Ag12Sn2BiSb (I4/mmm)

Ag12Sn2BiSb was built from Ag6SnSb (P4/mmm) by replacing 50% of the Sb by Bi in an ordered pattern.

VASP relaxed the cell in r2SCAN, with PBE PAW potentials (Ag, Sn_d, Sb, Bi_d), a 450 eV cutoff, Gaussian smearing of 0.1 eV. A copy was also relaxed with PBEsol (VASP) and the machine-learned potential PET-OMAD-S.

Computing times, on virtual CPUs of a shared Intel Xeon server
Method | k-points | One run
r2SCAN (VASP) | 5×5×5 | not given
r2SCAN (GPAW) | 5×5×5 | 31 min on 8 CPUs
PBEsol (VASP) | 5×5×5 | not given
TPSS (VASP) | 5×5×5 | not given
mBEEF (VASP) | 5×5×5 | not given
PET-OMAD-S | n/a | under 1 s on 1 CPU
One run is the wall time to compute the 16-atom cell from scratch, at fixed geometry with those k-points, plus any analysis of its bands, orbitals and charges, which differs between methods.

The density of states is a broadened average over interpolated bands, and can be 20% or more from the value at the Fermi level itself.

The crystal is tetragonal (I4/mmm). Its primitive cell in POSCAR format:
Ag12Sn2BiSb
1.0
-4.3021 4.3021 0
-4.3021 -4.3021 0
4.3021 0 8.3619
Ag Sn Bi Sb
12 2 1 1
Direct
0 0 0
0.5 0.5 0
0.25 0.25 0.5
0.75 0.75 0.5
0.3756 0.8756 0.2436
0.868 0.368 0.2436
0.632 0.132 0.7564
0.1244 0.6244 0.7564
0.868 0.8756 0.2436
0.3756 0.368 0.2436
0.1244 0.132 0.7564
0.632 0.6244 0.7564
0.0036 0.5036 0.0073
0.4964 0.9964 0.9927
0.25 0.75 0.5
0.75 0.25 0.5

Formation energy (eV/atom): r2SCAN gives 0.054, PBEsol gives 0.001, PET-OMAD-S gives 0.004
Volume per atom (Å³): r2SCAN gives 19.34, PBEsol gives 18.62, PET-OMAD-S gives 18.62
Bulk modulus (GPa): PET-OMAD-S gives 91
Density of states within 0.4 eV of E_F (states/eV per atom): r2SCAN gives 0.27, PBEsol gives 0.28

It has no band gap in r2SCAN.

At 0 K, PET-OMAD-S finds no imaginary vibration in a supercell of 64 atoms. In r2SCAN it is unstable against its elements.